Relaxed structures: Ti4Mo

In Ti4Mo, every Mo atom was replaced by V, Cr, Mn or W. Each began in the structure of Ti4Mo, and the atoms and the lattice relaxed within its symmetry.

Ti4Mo (I4/m), relaxed in HSE03:
{"group": "I4/m", "cell": {"a": 7.267, "c": 3.189}, "sites": [["Mo", "2a", 0, 0, 0], ["Ti", "8h", 0.0897, 0.7238, 0.5]]}

Ti4Mo (I4/m), relaxed in HSE06:
{"group": "I4/m", "cell": {"a": 7.279, "c": 3.184}, "sites": [["Mo", "2a", 0, 0, 0], ["Ti", "8h", 0.0896, 0.7247, 0.5]]}

Ti4V (I4/m), unstable to distortion according to a learned potential, relaxed in r2SCAN+rVV10:
{"group": "I4/m", "cell": {"a": 7.162, "c": 3.18}, "sites": [["Ti", "8h", 0.0929, 0.7208, 0.5], ["V", "2a", 0, 0, 0]]}

Ti4V (I4/m), unstable to distortion according to a learned potential, relaxed in HSE03:
{"group": "I4/m", "cell": {"a": 7.164, "c": 3.22}, "sites": [["Ti", "8h", 0.0932, 0.7277, 0.5], ["V", "2a", 0, 0, 0]]}

Ti4V (I4/m), unstable to distortion according to a learned potential, relaxed in HSE06:
{"group": "I4/m", "cell": {"a": 7.176, "c": 3.213}, "sites": [["Ti", "8h", 0.0934, 0.7291, 0.5], ["V", "2a", 0, 0, 0]]}

Ti4Cr (I4/m), relaxed in r2SCAN+rVV10:
{"group": "I4/m", "cell": {"a": 7.162, "c": 3.09}, "sites": [["Cr", "2a", 0, 0, 0], ["Ti", "8h", 0.0887, 0.7287, 0.5]]}

Ti4Cr (I4/m), relaxed in HSE03:
{"group": "I4/m", "cell": {"a": 7.241, "c": 3.063}, "sites": [["Cr", "2a", 0, 0, 0], ["Ti", "8h", 0.0875, 0.7335, 0.5]]}

Ti4Cr (I4/m), relaxed in HSE06:
{"group": "I4/m", "cell": {"a": 7.25, "c": 3.059}, "sites": [["Cr", "2a", 0, 0, 0], ["Ti", "8h", 0.0876, 0.7344, 0.5]]}

Ti4Mn (I4/m), relaxed in HSE03:
{"group": "I4/m", "cell": {"a": 7.202, "c": 3.008}, "sites": [["Mn", "2a", 0, 0, 0], ["Ti", "8h", 0.0858, 0.731, 0.5]]}

Ti4W (I4/m), relaxed in PBEsol:
{"group": "I4/m", "cell": {"a": 7.149, "c": 3.197}, "sites": [["Ti", "8h", 0.0931, 0.7176, 0.5], ["W", "2a", 0, 0, 0]]}

Ti4W (I4/m), relaxed in r2SCAN+rVV10:
{"group": "I4/m", "cell": {"a": 7.206, "c": 3.228}, "sites": [["Ti", "8h", 0.0926, 0.7193, 0.5], ["W", "2a", 0, 0, 0]]}

Ti4W (I4/m), relaxed in HSE03:
{"group": "I4/m", "cell": {"a": 7.253, "c": 3.228}, "sites": [["Ti", "8h", 0.0924, 0.7226, 0.5], ["W", "2a", 0, 0, 0]]}

Ti4W (I4/m), relaxed in HSE06:
{"group": "I4/m", "cell": {"a": 7.261, "c": 3.226}, "sites": [["Ti", "8h", 0.0924, 0.7234, 0.5], ["W", "2a", 0, 0, 0]]}

Ti4Mn (I4/m), held on the lattice of Ti4Mo, relaxed in r2SCAN:
{"group": "I4/m", "cell": {"a": 7.246, "c": 3.202}, "sites": [["Mn", "2a", 0, 0, 0], ["Ti", "8h", 0.0872, 0.7301, 0.5]]}

Ti4Mn (I4/m), held on the lattice of Ti4Mo, relaxed in PBEsol:
{"group": "I4/m", "cell": {"a": 7.156, "c": 3.167}, "sites": [["Mn", "2a", 0, 0, 0], ["Ti", "8h", 0.0875, 0.7284, 0.5]]}

Ti4Mn (I4/m), held on the lattice of Ti4Mo, relaxed in r2SCAN+rVV10:
{"group": "I4/m", "cell": {"a": 7.221, "c": 3.195}, "sites": [["Mn", "2a", 0, 0, 0], ["Ti", "8h", 0.0873, 0.7297, 0.5]]}

Ti4Mn (I4/m), held on the lattice of Ti4Mo, relaxed in HSE03:
{"group": "I4/m", "cell": {"a": 7.269, "c": 3.187}, "sites": [["Mn", "2a", 0, 0, 0], ["Ti", "8h", 0.0868, 0.7326, 0.5]]}

Ti4Mn (I4/m), held on the lattice of Ti4Mo, relaxed in HSE06:
{"group": "I4/m", "cell": {"a": 7.278, "c": 3.186}, "sites": [["Mn", "2a", 0, 0, 0], ["Ti", "8h", 0.0867, 0.733, 0.5]]}
